Relaxed structures: CdSnSeTe

In CdSnSeTe, every Cd atom was replaced by Mg or Hg. Each began in the structure of CdSnSeTe, and the atoms and the lattice relaxed within its symmetry.

CdSnSeTe (Ima2), unstable to distortion according to a learned potential, relaxed in PBE (VASP):
{"group": "Ima2", "cell": {"a": 7.178, "b": 7.719, "c": 8.515}, "sites": [["Cd", "4a", 0, 0, 0.245], ["Se", "4b", 0.25, 0.6971, 0.9005], ["Sn", "4a", 0, 0, 0.8118], ["Te", "4b", 0.25, 0.2077, 0.0426]]}

CdSnSeTe (Ima2), unstable to distortion according to a learned potential, relaxed in LDA (CP2K):
{"group": "Ima2", "cell": {"a": 7.011, "b": 7.465, "c": 8.071}, "sites": [["Cd", "4a", 0, 0, 0.7477], ["Se", "4b", 0.25, 0.2005, 0.9111], ["Sn", "4a", 0, 0, 0.297], ["Te", "4b", 0.25, 0.7144, 0.0442]]}

MgSnSeTe (Ima2), unstable to distortion according to a learned potential, relaxed in PBE (VASP):
{"group": "Ima2", "cell": {"a": 7.077, "b": 7.7, "c": 8.33}, "sites": [["Mg", "4a", 0, 0, 0.254], ["Se", "4b", 0.25, 0.6929, 0.8964], ["Sn", "4a", 0, 0, 0.8039], ["Te", "4b", 0.25, 0.2009, 0.0458]]}

MgSnSeTe (Ima2), unstable to distortion according to a learned potential, relaxed in LDA (CP2K):
{"group": "Ima2", "cell": {"a": 6.968, "b": 7.487, "c": 7.933}, "sites": [["Mg", "4a", 0, 0, 0.2575], ["Se", "4b", 0.25, 0.6984, 0.9099], ["Sn", "4a", 0, 0, 0.7881], ["Te", "4b", 0.25, 0.2057, 0.0445]]}

HgSnSeTe (Ima2), unstable to distortion according to a learned potential, relaxed in LDA (CP2K):
{"group": "Ima2", "cell": {"a": 7.077, "b": 7.319, "c": 8.169}, "sites": [["Hg", "4a", 0, 0, 0.2413], ["Se", "4b", 0.25, 0.7048, 0.9098], ["Sn", "4a", 0, 0, 0.7979], ["Te", "4b", 0.25, 0.2275, 0.051]]}

HgSnSeTe (Ima2), held on the lattice of CdSnSeTe, relaxed in r2SCAN (VASP):
{"group": "Ima2", "cell": {"a": 7.144, "b": 7.763, "c": 8.463}, "sites": [["Hg", "4a", 0, 0, 0.2499], ["Se", "4b", 0.25, 0.6994, 0.8998], ["Sn", "4a", 0, 0, 0.8137], ["Te", "4b", 0.25, 0.2008, 0.0366]]}

HgSnSeTe (Ima2), held on the lattice of CdSnSeTe, relaxed in PBE (VASP):
{"group": "Ima2", "cell": {"a": 7.178, "b": 7.719, "c": 8.514}, "sites": [["Hg", "4a", 0, 0, 0.2419], ["Se", "4b", 0.25, 0.6997, 0.9026], ["Sn", "4a", 0, 0, 0.8135], ["Te", "4b", 0.25, 0.2124, 0.042]]}

HgSnSeTe (Ima2), held on the lattice of CdSnSeTe, relaxed in LDA (CP2K):
{"group": "Ima2", "cell": {"a": 7.013, "b": 7.461, "c": 8.072}, "sites": [["Hg", "4a", 0, 0, 0.7445], ["Se", "4b", 0.25, 0.2038, 0.912], ["Sn", "4a", 0, 0, 0.2978], ["Te", "4b", 0.25, 0.7204, 0.0457]]}
